Zr2Hf2S6TeSe (Cm)

Zr2Hf2S6TeSe was built from ZrSnS3Se (Cm; itself made from SnS2 by substitution) by replacing Sn by Hf, then replacing 50% of the Se by Te in an ordered pattern.

Method
r2SCAN+D3(BJ): meta-GGA DFT (VASP), gave the structure
rev-vdW-DF2: plane-wave DFT (VASP), relaxed for itself

Computing times, on virtual CPUs of a shared Intel Xeon server
Method | k-points | One run
r2SCAN+D3(BJ) (VASP) | 8×5×8 | not given
r2SCAN+D3(BJ) (GPAW) | 8×5×8 | 36 min on 8 CPUs
rev-vdW-DF2 (VASP) | 8×5×8 | not given
TM (VASP) | 8×5×8 | not given
One run is the wall time to compute the 12-atom cell from scratch, at fixed geometry with those k-points, plus any analysis of its bands, orbitals and charges, which differs between methods.

The formation energy's elemental references include the S8 molecule. The density of states is a broadened average over interpolated bands, and can be 20% or more from the value at the Fermi level itself.

Structure
The crystal is monoclinic (Cm). Its primitive cell in extended XYZ format, in Å:
12
Lattice="0 3.6933 0 -1.5875 0 6.2024 12.6532 -1.8466 -0.083" pbc="T T T"
S 1.003 1.847 1.329
S 4.092 0 3.256
S 4.898 1.847 0.121
S 6.314 0 5.987
S 10.624 1.847 1.59
S 7.104 1.847 2.932
Te 0.646 0 4.587
Se 9.705 0 4.681
Zr 11.713 0 2.94
Zr 6.004 0 1.526
Hf 12.535 1.847 -0.039
Hf 5.205 1.847 4.623

Properties
Property | r2SCAN+D3(BJ) | rev-vdW-DF2
Formation energy (eV/atom) | −1.724 | −1.558
Volume per atom (Å³) | 24.11 | 23.75
Density of states within 0.4 eV of E_F (states/eV per atom) | 0.14 | 0.18

It has no band gap in r2SCAN+D3(BJ), and the states at the Fermi level are mainly Zr d and Hf d.